Orthorhombic KBeN from first principles

This crystal was derived from LiBeN (P21/c) by replacing Li by K.

How was it computed?
PBEsol: plane-wave DFT, gave the structure
HSEsol: hybrid DFT, at the PBEsol geometry
PET-MAD-S 1.6: machine-learned potential, relaxed for itself
r2SCAN+D4: meta-GGA DFT, relaxed for itself

Computing times, on virtual CPUs of a shared Intel Xeon (Granite Rapids) server
Method | k-points | One run
PBEsol | 6×5×5 | 60 s on 1 CPU
r2SCAN+D4 | 6×5×5 | 39 s on 1 CPU
HSEsol | 3×3×3 | 88 s on 1 CPU
PET-MAD-S 1.6 | n/a | under 1 s on 1 CPU
One run is the wall time to compute the 12-atom cell from scratch, at fixed geometry with those k-points, plus any analysis of its bands, orbitals and charges, which differs between methods.

An atom moved by 0.8 Å as the cell relaxed, so its bonds may not be those that it was built with. The cell's proportions changed by 34% as it relaxed.

Where are the atoms?
{"space_group": "Cmce (No. 64)", "abc_angstrom": [9.737, 5.753, 5.759], "angles": [90, 90, 90], "sites": [["K", "8d", 0.3216, 0, 0], ["Be", "8f", 0, 0.3705, 0.3703], ["N", "8f", 0, 0.164, 0.1635]]}

What does the calculation predict?
Property | Method and value
Band gap (eV) | PBEsol gives 1.54, HSEsol gives 2.67, r2SCAN+D4 gives 2.00
Formation energy (eV/atom) | PBEsol gives −0.553, PET-MAD-S 1.6 gives −0.669, r2SCAN+D4 gives −0.650
Volume per atom (Å³) | PBEsol gives 13.44, PET-MAD-S 1.6 gives 13.44, r2SCAN+D4 gives 13.38
Bulk modulus (GPa) | PBEsol gives 55, PET-MAD-S 1.6 gives 60
Harmonic-mean electron mass (m_e) | PBEsol gives 0.407, r2SCAN+D4 gives 0.609
Shear modulus (GPa) | PBEsol gives 46, PET-MAD-S 1.6 gives 49

In PBEsol the gap is indirect; the valence edge is mainly N p; the conduction edge is mainly K s and N s.

What is known of its stability?
At 0 K, PBEsol finds no imaginary vibration at the zone centre.